Relaxed structures: MgCdSeTe

Films of MgCdSeTe with (11-20) faces were cut to different thicknesses. Each has the bulk's composition, and bare surfaces. Indices refer to the conventional cell of the ordered crystal (R3m). The in-plane lattice was held at the bulk's, and all atoms relaxed.

MgCdSeTe (R3m), relaxed in HSE06:
{"group": "R3m", "cell": {"a": 4.434, "c": 21.765}, "sites": [["Cd", "3a", 0, 0, 0.5131], ["Mg", "3a", 0, 0, 0.0002], ["Se", "3a", 0, 0, 0.6355], ["Te", "3a", 0, 0, 0.129]]}

The (11-20) surface of MgCdSeTe (R3m), 4.4 Å film, relaxed in HSE06:
8
Lattice="7.693 0.0127 0 -2.5671 7.2374 0 0 0 15.2047" pbc="T T F"
Te 3.948 2.504 6.107
Se -1.276 6.152 6.498
Cd 3.492 0.038 7.304
Mg 6.082 3.798 7.278
Mg 7.366 0.179 7.927
Cd 2.208 3.657 7.901
Se 0.008 2.533 8.707
Te 2.665 6.123 9.098

The (11-20) surface of MgCdSeTe (R3m), 4.4 Å film, relaxed in PBEsol:
8
Lattice="7.6143 -0.0009 0 -2.5535 7.1992 0 0 0 15.2047" pbc="T T F"
Te 3.909 2.458 6.111
Se -1.27 6.132 6.455
Cd 3.459 0.016 7.324
Mg 6.002 3.791 7.318
Mg 7.278 0.191 7.887
Cd 2.183 3.615 7.881
Se 0.006 2.533 8.75
Te 2.632 6.057 9.094

The (11-20) surface of MgCdSeTe (R3m), 4.4 Å film, relaxed in r2SCAN:
8
Lattice="7.6892 0.0147 0 -2.5639 7.2284 0 0 0 15.2047" pbc="T T F"
Te 3.947 2.5 6.096
Se -1.27 6.143 6.503
Cd 3.489 0.044 7.318
Mg 6.078 3.794 7.28
Mg 7.36 0.18 7.925
Cd 2.207 3.658 7.887
Se 0.012 2.529 8.702
Te 2.665 6.114 9.109

The (11-20) surface of MgCdSeTe (R3m), 6.6 Å film, relaxed in HSE06:
12
Lattice="7.693 0.0127 0 -2.5671 7.2374 0 0 0 17.4095" pbc="T T F"
Te 3.735 2.723 6.187
Se -1.444 6.201 6.513
Cd 3.428 0.073 6.844
Mg 6.175 3.737 6.961
Se -0.045 2.543 8.705
Cd 2.579 3.364 8.705
Te 2.606 6.2 8.705
Mg -2.447 7.125 8.705
Mg 6.175 3.737 10.449
Cd 3.428 0.073 10.566
Se -1.444 6.201 10.896
Te 3.735 2.723 11.223

The (11-20) surface of MgCdSeTe (R3m), 6.6 Å film, relaxed in PBEsol:
12
Lattice="7.6143 -0.0009 0 -2.5535 7.1992 0 0 0 17.4095" pbc="T T F"
Te 3.669 2.697 6.192
Se -1.45 6.182 6.493
Cd 3.387 0.075 6.9
Mg 6.105 3.71 6.978
Se -0.029 2.525 8.705
Cd 2.568 3.316 8.705
Te 2.579 6.134 8.705
Mg -2.408 7.086 8.705
Mg 6.105 3.71 10.431
Cd 3.387 0.075 10.509
Se -1.45 6.182 10.917
Te 3.669 2.697 11.218

The (11-20) surface of MgCdSeTe (R3m), 6.6 Å film, relaxed in r2SCAN:
12
Lattice="7.6892 0.0147 0 -2.5639 7.2284 0 0 0 17.4095" pbc="T T F"
Te 3.733 2.72 6.177
Se -1.445 6.197 6.516
Cd 3.419 0.08 6.866
Mg 6.176 3.736 6.958
Se -0.044 2.543 8.705
Cd 2.591 3.342 8.705
Te 2.61 6.182 8.705
Mg -2.445 7.123 8.705
Cd 3.419 0.08 10.544
Mg 6.176 3.736 10.452
Se -1.445 6.197 10.894
Te 3.733 2.72 11.232

The (11-20) surface of MgCdSeTe (R3m), 8.8 Å film, relaxed in HSE06:
16
Lattice="7.693 0.0127 0 -2.5671 7.2374 0 0 0 19.6142" pbc="T T F"
Te 3.752 2.697 6.046
Se -1.431 6.211 6.558
Cd 3.42 0.125 6.97
Mg 6.056 3.772 7.116
Cd 2.441 3.436 8.411
Mg -2.482 7.172 8.657
Se -0.09 2.567 8.76
Te 2.567 6.228 8.827
Te 3.85 2.609 10.788
Se -1.373 6.185 10.854
Mg -1.198 3.554 10.957
Cd 1.157 7.055 11.203
Mg 7.34 0.153 12.498
Cd 2.136 3.744 12.644
Se -0.147 2.592 13.056
Te 2.469 6.315 13.568

The (11-20) surface of MgCdSeTe (R3m), 8.8 Å film, relaxed in PBEsol:
16
Lattice="7.6143 -0.0009 0 -2.5535 7.1992 0 0 0 19.6142" pbc="T T F"
Te 3.692 2.663 6.056
Se -1.429 6.19 6.533
Cd 3.379 0.129 7.041
Mg 5.965 3.756 7.171
Cd 2.42 3.397 8.413
Mg -2.45 7.14 8.644
Se -0.082 2.552 8.784
Te 2.536 6.167 8.852
Te 3.812 2.567 10.762
Se -1.359 6.152 10.83
Mg -1.173 3.54 10.97
Cd 1.144 6.996 11.201
Mg 7.242 0.156 12.444
Cd 2.103 3.729 12.573
Se -0.152 2.591 13.081
Te 2.415 6.263 13.558

The (11-20) surface of MgCdSeTe (R3m), 8.8 Å film, relaxed in r2SCAN:
16
Lattice="7.6892 0.0147 0 -2.5639 7.2284 0 0 0 19.6142" pbc="T T F"
Te 3.75 2.693 6.03
Se -1.429 6.209 6.567
Cd 3.412 0.138 6.998
Mg 6.054 3.771 7.11
Cd 2.445 3.42 8.402
Mg -2.477 7.167 8.665
Se -0.09 2.565 8.754
Te 2.57 6.212 8.835
Te 3.851 2.598 10.779
Mg -1.195 3.553 10.949
Se -1.372 6.179 10.86
Cd 1.163 7.034 11.212
Mg 7.336 0.157 12.505
Cd 2.131 3.752 12.617
Se -0.147 2.594 13.048
Te 2.468 6.308 13.584

The (11-20) surface of MgCdSeTe (R3m), 11.0 Å film, relaxed in HSE06:
20
Lattice="7.693 0.0127 0 -2.5671 7.2374 0 0 0 21.8189" pbc="T T F"
Te 3.717 2.749 6.078
Se -1.493 6.221 6.587
Cd 3.359 0.146 6.856
Mg 6.053 3.775 7.118
Cd 2.457 3.437 8.502
Te 2.557 6.244 8.649
Mg -2.5 7.174 8.727
Se -0.089 2.57 8.767
Te 3.811 2.667 10.909
Mg -1.189 3.56 10.909
Se -1.407 6.192 10.909
Cd 1.118 7.084 10.909
Se -0.089 2.57 13.052
Mg -2.5 7.174 13.092
Te 2.557 6.244 13.17
Cd 2.457 3.437 13.317
Mg 6.053 3.775 14.701
Cd 3.359 0.146 14.963
Se -1.493 6.221 15.232
Te 3.717 2.749 15.741

The (11-20) surface of MgCdSeTe (R3m), 11.0 Å film, relaxed in PBEsol:
20
Lattice="7.6143 -0.0009 0 -2.5535 7.1992 0 0 0 21.8189" pbc="T T F"
Te 3.649 2.722 6.097
Se -1.507 6.202 6.573
Cd 3.308 0.151 6.928
Mg 5.968 3.754 7.163
Cd 2.444 3.401 8.52
Te 2.52 6.189 8.67
Mg -2.47 7.137 8.735
Se -0.075 2.551 8.777
Te 3.771 2.638 10.909
Mg -1.156 3.54 10.909
Se -1.397 6.153 10.909
Cd 1.102 7.039 10.909
Se -0.075 2.551 13.042
Te 2.52 6.189 13.149
Mg -2.47 7.137 13.084
Cd 2.444 3.401 13.299
Mg 5.968 3.754 14.656
Cd 3.308 0.151 14.891
Se -1.507 6.202 15.246
Te 3.649 2.722 15.722

The (11-20) surface of MgCdSeTe (R3m), 11.0 Å film, relaxed in r2SCAN:
20
Lattice="7.6892 0.0147 0 -2.5639 7.2284 0 0 0 21.8189" pbc="T T F"
Te 3.714 2.749 6.068
Se -1.492 6.217 6.593
Cd 3.349 0.158 6.88
Mg 6.052 3.774 7.117
Cd 2.463 3.422 8.499
Te 2.56 6.231 8.652
Mg -2.497 7.169 8.732
Se -0.088 2.567 8.767
Te 3.812 2.661 10.909
Mg -1.181 3.557 10.909
Se -1.409 6.184 10.909
Cd 1.117 7.068 10.909
Se -0.088 2.567 13.052
Mg -2.497 7.169 13.087
Te 2.56 6.231 13.167
Cd 2.463 3.422 13.32
Mg 6.052 3.774 14.702
Cd 3.349 0.158 14.939
Se -1.492 6.217 15.226
Te 3.714 2.749 15.751
